Computed properties of Ba4Mg3ZnGe4 (I-42m)

Ba4Mg3ZnGe4 was derived from BaMgGe (P4/nmm) by replacing 25% of the Mg by Zn in an ordered pattern.

Method
r2SCAN: meta-GGA DFT, gave the structure
PBEsol: plane-wave DFT, relaxed for itself
SevenNet-l3i5: machine-learned potential, relaxed for itself

Computing times, on virtual CPUs of a shared AMD EPYC server
Method | k-points | One run
r2SCAN | 5×5×5 | 91 s on 1 CPU
PBEsol | 5×5×5 | 56 s on 1 CPU
r2SCAN+SOC | 5×5×5 | 6.3 min on 12 CPUs
HSE06 | 5×5×5 | 1.8 min on 8 CPUs
SevenNet-l3i5 | n/a | under 1 s on 1 CPU
One run is the wall time to compute the 12-atom cell from scratch, at fixed geometry with those k-points, plus any analysis of its bands, orbitals and charges, which differs between methods.

The density of states is a broadened average over interpolated bands, and can be 20% or more from the value at the Fermi level itself.

Properties
Property | Method and value
Formation energy (eV/atom) | r2SCAN gives −0.611, PBEsol gives −0.555, SevenNet-l3i5 gives −0.530
Volume per atom (Å³) | r2SCAN gives 28.11, PBEsol gives 27.10, SevenNet-l3i5 gives 29.29
Bulk modulus (GPa) | PBEsol gives 36, SevenNet-l3i5 gives 25
Density of states within 0.4 eV of E_F (states/eV per atom) | r2SCAN gives 0.12, PBEsol gives 0.19
Shear modulus (GPa) | PBEsol gives 24, SevenNet-l3i5 gives 15
Debye temperature from elasticity (K) | PBEsol gives 242, SevenNet-l3i5 gives 190

It has no band gap in r2SCAN, and the states at the Fermi level are mainly Ge p and Ba d. It has none in HSE06 either.

Stability
At 0 K, r2SCAN finds no imaginary vibration at the zone centre. Its r2SCAN energy of mixing from BaMgGe and BaZnGe in the P4/nmm structure is +8 meV/atom.

Structure
The crystal is tetragonal (I-42m). Its primitive cell in extended XYZ format, in Å:
12
Lattice="-4.6377 4.6377 0 -4.6377 -4.6377 0 4.6377 0 7.8404" pbc="T T T"
Zn 0 0 0
Mg -4.638 0 0
Mg -2.319 -2.319 0
Mg -2.319 2.319 0
Ge 2.349 0 6.259
Ge -2.349 0 6.259
Ge -4.638 -2.349 1.581
Ge -4.638 2.349 1.581
Ba -7.007 0 2.608
Ba -2.268 0 2.608
Ba 0 2.37 5.232
Ba 0 -2.37 5.232